Relaxed structures: ZrSe2

In ZrSe2, one Se atom in 24 was replaced by P, Cl or Bi. All runs used one cell of 36 atoms, in which the atoms and the lattice relaxed.

ZrSe2 (C2/m), relaxed in r2SCAN+D3(BJ):
{"group": "C2/m", "cell": {"a": 6.558, "b": 3.795, "c": 6.69, "beta": 109.02}, "sites": [["Se", "4i", 0.2487, 0.5, 0.2472], ["Zr", "2a", 0, 0, 0]]}

ZrSe2 (C2/m), relaxed in rVV10:
{"group": "C2/m", "cell": {"a": 6.619, "b": 3.833, "c": 6.702, "beta": 109.16}, "sites": [["Se", "4i", 0.2499, 0, 0.7483], ["Zr", "2a", 0, 0, 0]]}

ZrSe2 (C2/m), relaxed in r2SCAN+D3(BJ)-ATM:
{"group": "C2/m", "cell": {"a": 6.566, "b": 3.799, "c": 6.732, "beta": 108.92}, "sites": [["Se", "4i", 0.2481, 0.5, 0.2455], ["Zr", "2a", 0, 0, 0]]}

ZrSe2 (started in C2/m), relaxed in HSE06+D3(BJ):
{"group": "R-3m", "cell": {"a": 3.727, "c": 18.323}, "sites": [["Se", "6c", 0, 0, 0.2474], ["Zr", "3a", 0, 0, 0]]}

P substituting for Se in ZrSe2 (C2/m), 1 in 24, relaxed in r2SCAN+D3(BJ):
36
Lattice="-5.68 5.4324 -6.2731 5.68 5.4324 -6.2731 -5.68 -7.6328 -6.2976" pbc="T T T"
Se -7.588 -0.024 -14.146
Se -3.772 -0.024 -14.146
Se -1.878 3.243 -14.135
P -5.68 3.248 -14.034
Zr -7.564 -2.182 -12.559
Zr -3.796 -2.182 -12.559
Zr -5.68 1.146 -12.621
Zr -1.896 1.071 -12.573
Zr -3.851 4.293 -12.618
Zr 0 4.338 -12.535
Zr -1.904 7.58 -12.536
Zr 0 10.851 -12.543
Se -9.471 -1.116 -10.993
Se -5.68 -1.096 -11.003
Se -1.889 -1.116 -10.993
Se -7.587 2.143 -10.992
Se -3.773 2.143 -10.992
Se 0 2.143 -10.989
Se -1.911 5.405 -10.989
Se 0 8.681 -10.97
Se -5.68 -5.46 -7.861
Se -3.802 -2.189 -7.862
Se -1.893 1.101 -7.861
Se 1.893 1.101 -7.861
Se -5.68 1.08 -7.84
Se -3.786 4.343 -7.833
Se 3.786 4.343 -7.833
Se 0 4.363 -7.841
Zr -3.784 -4.362 -6.299
Zr -1.829 -1.139 -6.344
Zr -3.776 2.147 -6.263
Zr 0 2.161 -6.285
Se -3.769 -0.028 -4.716
Se 0 0.001 -4.714
Se -1.89 3.252 -4.705
Se 1.89 3.252 -4.705

P substituting for Se in ZrSe2 (C2/m), 1 in 24, relaxed in rVV10:
36
Lattice="-5.7379 5.4724 -6.2814 5.7379 5.4724 -6.2814 -5.7379 -7.7097 -6.3238" pbc="T T T"
Se -7.667 -0.041 -14.208
Se -3.809 -0.041 -14.208
Se -1.894 3.258 -14.192
P -5.738 3.262 -14.087
Zr -5.738 1.144 -12.662
Zr -3.894 4.312 -12.655
Zr -7.64 -2.217 -12.59
Zr -3.836 -2.217 -12.59
Zr -1.916 1.065 -12.603
Zr 0 4.363 -12.553
Zr -1.923 7.629 -12.554
Zr 0 10.93 -12.56
Se -9.568 -1.146 -10.995
Se -5.738 -1.122 -11.004
Se -1.908 -1.146 -10.995
Se -7.662 2.143 -10.993
Se -3.814 2.143 -10.993
Se 0 2.141 -10.987
Se -1.934 5.43 -10.982
Se 0 8.74 -10.958
Se -5.738 -5.514 -7.914
Se -3.844 -2.214 -7.911
Se -5.738 1.082 -7.882
Se -1.914 1.108 -7.907
Se 1.914 1.108 -7.907
Se -3.825 4.375 -7.871
Se 0 4.398 -7.878
Se 3.825 4.375 -7.871
Zr -1.843 -1.16 -6.374
Zr -3.822 -4.407 -6.322
Zr -3.814 2.157 -6.272
Zr 0 2.169 -6.298
Se -3.804 -0.042 -4.7
Se 0 -0.012 -4.703
Se -1.909 3.267 -4.685
Se 1.909 3.267 -4.685

P substituting for Se in ZrSe2 (C2/m), 1 in 24, relaxed in HSE06+D3(BJ):
36
Lattice="-5.5834 5.325 -6.008 5.5834 5.325 -6.008 -5.5834 -7.5662 -6.1045" pbc="T T T"
Se -7.464 -0.092 -13.679
Se -3.703 -0.092 -13.679
Se -1.841 3.133 -13.652
P -5.583 3.142 -13.572
Zr -5.583 1.062 -12.153
Zr -7.437 -2.222 -12.095
Zr -3.73 -2.222 -12.095
Zr -1.863 0.986 -12.093
Zr -3.784 4.168 -12.131
Zr 0 4.208 -12.04
Zr -1.871 7.41 -12.02
Zr 0 10.636 -12.009
Se -9.314 -1.178 -10.516
Se -1.853 -1.178 -10.516
Se -5.583 -1.149 -10.535
Se -7.452 2.041 -10.512
Se -3.715 2.041 -10.512
Se 0 2.036 -10.5
Se -1.885 5.25 -10.487
Se 0 8.491 -10.442
Se -5.583 -5.418 -7.658
Se -3.742 -2.192 -7.643
Se -5.583 1.036 -7.601
Se -1.865 1.064 -7.625
Se 1.865 1.064 -7.625
Se -3.721 4.256 -7.576
Se 0 4.281 -7.583
Se 3.721 4.256 -7.576
Zr -3.72 -4.339 -6.085
Zr -1.799 -1.157 -6.123
Zr -3.713 2.085 -6.012
Zr 0 2.098 -6.04
Se -3.698 -0.075 -4.479
Se 0 -0.045 -4.482
Se -1.856 3.165 -4.445
Se 1.856 3.165 -4.445

Cl substituting for Se in ZrSe2 (C2/m), 1 in 24, relaxed in r2SCAN+D3(BJ):
36
Lattice="-5.6689 5.4514 -6.2906 5.6689 5.4514 -6.2906 -5.6689 -7.6266 -6.286" pbc="T T T"
Se -1.925 3.279 -14.155
Se -7.534 0.025 -14.144
Se -3.804 0.025 -14.144
Cl -5.669 3.271 -13.994
Zr -1.898 1.091 -12.565
Zr -1.873 7.663 -12.625
Zr -5.669 0.978 -12.497
Zr -3.696 4.419 -12.501
Se -9.448 -1.094 -11.007
Se -5.669 -1.119 -10.99
Se -1.89 -1.094 -11.007
Se -7.547 2.193 -11.009
Se -3.791 2.193 -11.009
Se 0 2.205 -11.015
Se -1.86 5.473 -11.005
Se 0 8.715 -11.028
Se -5.669 -5.438 -7.865
Se -3.744 -2.172 -7.864
Se -5.669 1.099 -7.893
Se -1.884 1.05 -7.862
Se 1.884 1.05 -7.862
Se 0 4.344 -7.883
Se -3.781 4.371 -7.899
Se 3.781 4.371 -7.899
Zr -5.669 -7.595 -6.292
Zr -3.771 -4.36 -6.275
Zr -5.669 -1.111 -6.345
Zr -3.796 2.212 -6.334
Zr 0 2.178 -6.299
Zr -1.906 5.423 -6.324
Zr 1.906 5.423 -6.324
Zr -1.973 -1.032 -6.21
Se -3.809 0.022 -4.714
Se 0 -0.003 -4.717
Se -1.896 3.276 -4.736
Se 1.896 3.276 -4.736

Cl substituting for Se in ZrSe2 (C2/m), 1 in 24, relaxed in rVV10:
36
Lattice="-5.7267 5.5005 -6.3045 5.7267 5.5005 -6.3045 -5.7267 -7.6982 -6.3022" pbc="T T T"
Se -7.611 0.024 -14.204
Se -3.842 0.024 -14.204
Se -1.946 3.306 -14.216
Cl -5.727 3.298 -14.037
Zr -1.887 7.736 -12.658
Zr 0 -2.155 -12.604
Zr -1.922 1.099 -12.59
Zr -5.727 0.975 -12.524
Zr -3.73 4.464 -12.527
Se -9.544 -1.107 -11.001
Se -5.727 -1.136 -10.989
Se -1.909 -1.107 -11.001
Se -7.623 2.21 -11.01
Se -3.83 2.21 -11.01
Se 0 2.227 -11.015
Se -1.877 5.521 -11.007
Se 0 8.788 -11.024
Se -5.727 -5.492 -7.907
Se -3.781 -2.195 -7.911
Se -5.727 1.112 -7.942
Se -1.903 1.058 -7.909
Se 1.903 1.058 -7.909
Se -3.82 4.414 -7.944
Se 0 4.383 -7.931
Se 3.82 4.414 -7.944
Zr -5.727 -1.129 -6.37
Zr -3.839 2.236 -6.354
Zr -3.805 -4.402 -6.286
Zr 0 2.198 -6.317
Zr -1.927 5.466 -6.34
Zr 1.927 5.466 -6.34
Zr -1.996 -1.037 -6.223
Se -3.85 0.021 -4.703
Se 0 -0.004 -4.703
Se -1.915 3.305 -4.721
Se 1.915 3.305 -4.721

Cl substituting for Se in ZrSe2 (C2/m), 1 in 24, relaxed in HSE06+D3(BJ):
36
Lattice="-5.5722 5.3555 -6.078 5.5722 5.3555 -6.078 -5.5722 -7.5106 -6.0892" pbc="T T T"
Se -7.409 0.011 -13.744
Se -3.735 0.011 -13.744
Se -1.892 3.213 -13.749
Cl -5.572 3.205 -13.591
Zr -1.862 1.059 -12.151
Zr -1.843 7.523 -12.197
Zr -5.572 0.953 -12.098
Zr -3.639 4.329 -12.093
Se -9.285 -1.095 -10.582
Se -5.572 -1.117 -10.574
Se -1.859 -1.095 -10.582
Se -7.416 2.139 -10.588
Se -3.728 2.139 -10.588
Se 0 2.152 -10.59
Se -1.829 5.363 -10.58
Se 0 8.554 -10.589
Se -5.572 -5.356 -7.673
Se -3.68 -2.143 -7.671
Se -1.853 1.032 -7.667
Se 1.853 1.032 -7.667
Se -5.572 1.079 -7.692
Se -3.718 4.297 -7.691
Se 0 4.27 -7.68
Se 3.718 4.297 -7.691
Zr -5.572 -7.482 -6.089
Zr -3.71 -4.297 -6.074
Zr -5.572 -1.094 -6.139
Zr 0 2.137 -6.092
Zr -3.729 2.168 -6.119
Zr -1.872 5.328 -6.108
Zr 1.872 5.328 -6.108
Zr -1.933 -1.027 -6.016
Se -3.743 0.008 -4.502
Se 0 -0.015 -4.506
Se -1.862 3.211 -4.513
Se 1.862 3.211 -4.513

Bi substituting for Se in ZrSe2 (C2/m), 1 in 24, relaxed in r2SCAN+D3(BJ):
36
Lattice="-5.6652 5.4647 -6.3978 5.6652 5.4647 -6.3978 -5.6652 -7.6534 -6.4002" pbc="T T T"
Bi -5.665 3.236 -14.769
Se -1.946 3.267 -14.356
Se -7.531 0.039 -14.332
Se -3.799 0.039 -14.332
Zr -7.549 -2.174 -12.807
Zr -3.781 -2.174 -12.807
Zr -1.879 1.082 -12.787
Zr -1.901 7.656 -12.833
Zr -3.759 4.389 -12.658
Zr -5.665 1.069 -12.639
Se -9.464 -1.117 -11.258
Se -1.866 -1.117 -11.258
Se 0 8.757 -11.282
Se -5.665 -1.164 -11.189
Se -7.584 2.176 -11.16
Se -3.746 2.176 -11.16
Se 0 2.202 -11.224
Se -1.838 5.492 -11.214
Se -5.665 -5.44 -7.99
Se -3.719 -2.198 -7.958
Se -5.665 1.077 -7.99
Se -3.751 4.367 -8.013
Se 0 4.372 -7.977
Se 3.751 4.367 -8.013
Se -1.856 1.053 -7.94
Se 1.856 1.053 -7.94
Zr -3.786 -4.383 -6.389
Zr -5.665 -1.095 -6.425
Zr -3.764 2.191 -6.436
Zr 0 2.209 -6.389
Zr -1.907 -1.075 -6.26
Se -3.827 0.027 -4.816
Se 0 0.032 -4.768
Se -1.908 3.285 -4.833
Se 1.908 3.285 -4.833
Zr 0 -0.013 -0.093

Bi substituting for Se in ZrSe2 (C2/m), 1 in 24, relaxed in rVV10:
36
Lattice="-5.7086 5.5003 -6.4109 5.7086 5.5003 -6.4109 -5.7086 -7.7094 -6.4187" pbc="T T T"
Bi -5.709 3.243 -14.845
Se -7.576 0.05 -14.393
Se -3.842 0.05 -14.393
Se -1.97 3.286 -14.422
Zr -1.913 7.712 -12.869
Zr -1.893 1.083 -12.816
Zr -3.772 4.424 -12.657
Zr -5.709 1.056 -12.626
Se -9.543 -1.137 -11.264
Se -1.874 -1.137 -11.264
Se 0 8.818 -11.289
Se -5.709 -1.187 -11.175
Se 0 2.216 -11.218
Se -1.847 5.529 -11.2
Se -7.649 2.185 -11.141
Se -3.768 2.185 -11.141
Se -5.709 -5.471 -8.055
Se -3.768 4.392 -8.078
Se 3.768 4.392 -8.078
Se -3.739 -2.214 -8.011
Se -1.863 1.038 -7.987
Se 1.863 1.038 -7.987
Se -5.709 1.081 -8.042
Se 0 4.397 -8.033
Zr -3.796 2.212 -6.458
Zr -3.815 -4.417 -6.405
Zr -5.709 -1.107 -6.446
Zr 0 2.227 -6.406
Zr -1.901 5.513 -6.426
Zr 1.901 5.513 -6.426
Zr -1.937 -1.077 -6.246
Se -3.862 0.028 -4.789
Se -1.924 3.306 -4.814
Se 1.924 3.306 -4.814
Se 0 0.028 -4.743
Zr 0 -0.005 -0.125

Bi substituting for Se in ZrSe2 (C2/m), 1 in 24, relaxed in r2SCAN+D3(BJ)-ATM:
36
Lattice="-5.673 5.4739 -6.4455 5.673 5.4739 -6.4455 -5.673 -7.6636 -6.4456" pbc="T T T"
Bi -5.673 3.241 -14.865
Se -7.543 0.039 -14.425
Se -3.803 0.039 -14.425
Se -1.948 3.272 -14.449
Zr -7.56 -2.174 -12.899
Zr -3.786 -2.174 -12.899
Zr -1.881 1.085 -12.88
Zr -1.904 7.67 -12.929
Zr -3.764 4.398 -12.754
Zr -5.673 1.074 -12.734
Se 0 8.771 -11.376
Se -5.673 -1.162 -11.284
Se -9.476 -1.115 -11.349
Se -1.87 -1.115 -11.348
Se -7.593 2.183 -11.256
Se -3.753 2.183 -11.256
Se 0 2.208 -11.32
Se -1.84 5.502 -11.311
Se -3.758 4.375 -8.058
Se 3.758 4.375 -8.058
Se -5.673 -5.449 -8.033
Se -3.725 -2.201 -8.004
Se -5.673 1.08 -8.037
Se -1.859 1.056 -7.988
Se 1.859 1.056 -7.988
Se 0 4.38 -8.023
Zr -5.673 -1.095 -6.473
Zr -3.769 2.196 -6.484
Zr -3.792 -4.389 -6.434
Zr 0 2.213 -6.438
Zr -1.909 -1.076 -6.308
Se -3.833 0.028 -4.865
Se -1.911 3.29 -4.882
Se 1.911 3.29 -4.882
Se 0 0.032 -4.817
Zr 0 -0.013 -0.086

Bi substituting for Se in ZrSe2 (C2/m), 1 in 24, relaxed in HSE06+D3(BJ):
36
Lattice="-5.5666 5.3777 -6.1675 5.5666 5.3777 -6.1675 -5.5666 -7.5403 -6.1774" pbc="T T T"
Bi -5.567 3.201 -14.298
Se -7.396 0.026 -13.894
Se -3.738 0.026 -13.894
Se -1.908 3.222 -13.903
Zr -7.417 -2.149 -12.353
Zr -3.716 -2.149 -12.353
Zr -1.868 7.523 -12.371
Zr -1.847 1.06 -12.345
Zr -5.567 1.048 -12.195
Zr -3.695 4.311 -12.198
Se -9.304 -1.103 -10.806
Se -1.83 -1.103 -10.806
Se 0 2.149 -10.759
Se 0 8.622 -10.821
Se -5.567 -1.151 -10.725
Se -7.457 2.127 -10.698
Se -3.676 2.127 -10.698
Se -1.81 5.408 -10.736
Se -5.567 -5.354 -7.786
Se -5.567 1.048 -7.766
Se -3.678 4.292 -7.791
Se 0 4.302 -7.753
Se 3.678 4.292 -7.791
Se -3.659 -2.155 -7.735
Se -1.823 1.032 -7.723
Se 1.823 1.032 -7.723
Zr -3.72 -4.318 -6.177
Zr -5.567 -1.086 -6.18
Zr -3.698 2.146 -6.204
Zr 0 2.166 -6.154
Zr -1.872 -1.067 -6.031
Se -3.757 0.031 -4.568
Se -1.877 3.23 -4.594
Se 1.877 3.23 -4.594
Se 0 0.037 -4.523
Zr 0 -0.018 -0.114
